Crystal record: SrZnF4 (Cmcm)

This crystal was derived from SrMgF4 (Cmcm) by replacing Mg by Zn.

The geometry is from HSE06 (VASP, 520 eV cutoff) under symmetry constraints. Single-point runs followed with GLLB-SC (GPAW). Values from r2SCAN (VASP) and the machine-learned potential PET-MAD-S 1.6 follow a separate relaxation.

Computing times, on virtual CPUs of a shared Intel Xeon server
Method | k-points | One run
HSE06 (VASP) | 3×3×2 | not given
r2SCAN (VASP) | 7×7×5 | not given
GLLB-SC (GPAW) | 7×7×5 | 15 min on 2 CPUs
HSE06+BSE (VASP) | 5×5×4 | not given
PET-MAD-S 1.6 | n/a | under 1 s on 1 CPU
One run is the wall time to compute the 12-atom cell from scratch, at fixed geometry with those k-points, plus any analysis of its bands, orbitals and charges, which differs between methods. Semilocal runs correct the energies, forces and stresses of HSE06 (VASP) for a coarse k-mesh, and a single run's time leaves them out. The time of a method with +BSE in its name includes its semilocal bands and screening, but not the run whose gap it borrows.

A machine-learned potential finds that this structure, once disturbed, distorts and gains at least 51 meV per atom. The HSE06 k-mesh is coarse, which can put its gap about 0.1 eV off.

data_SrZnF4
_symmetry_space_group_name_H-M 'Cmcm'
_symmetry_Int_Tables_number 63
_cell_length_a 4.114
_cell_length_b 15.298
_cell_length_c 5.58
_cell_angle_alpha 90
_cell_angle_beta 90
_cell_angle_gamma 90
loop_
_atom_site_label
_atom_site_fract_x
_atom_site_fract_y
_atom_site_fract_z
F1 0 0 0
F2 0 0.3918 0.25
F3 0 0.1881 0.0032
Zn1 0 0.0898 0.75
Sr1 0 0.6738 0.25

Sr has 8 F at 2.49 to 2.96 Å; Zn has 6 F at 1.96 to 2.08 Å.

Property | Method and value
Band gap (eV) | HSE06 gives 6.47, r2SCAN gives 4.80, GLLB-SC gives 7.97
Formation energy (eV/atom) | HSE06 gives −3.231, r2SCAN gives −3.369, PET-MAD-S 1.6 gives −3.385
Volume per atom (Å³) | HSE06 gives 14.63, r2SCAN gives 14.13, PET-MAD-S 1.6 gives 14.03
Bulk modulus (GPa) | PET-MAD-S 1.6 gives 59
Harmonic-mean electron mass (m_e) | r2SCAN gives 0.531

In HSE06 the gap is direct; the valence edge is mainly F p and Zn d; the conduction edge is mainly Zn s and F s. Excitons were added by the Bethe-Salpeter equation (HSE06+BSE, in VASP), on r2SCAN bands moved rigidly to the gap of HSE06. In tests, such excitons' binding energies lay 10 to 90% above those of published calculations. The ions are held still. In a polar crystal their screening weakens the real binding, at times severalfold if it is well under 1 eV. The equation's k-mesh and limited bands can put its refractive index 5% off, or 10% near the absorption edge. HSE06's gap is often 1 to 3 eV too narrow in a wide-gap crystal, and about 1 eV in a thin film, which puts the excitons too low by as much, and an index up to 15% too high. In HSE06+BSE, the lowest direct exciton's binding energy is 1.59 eV, the lowest bright exciton's energy is 4.88 eV and the mean refractive index at 589 nm is 1.49. The binding energy counts from the smallest direct gap, and that exciton is bright.

At 0 K, PET-MAD-S 1.6 finds it unstable, with imaginary vibration at the zone centre (down to 126i cm⁻¹).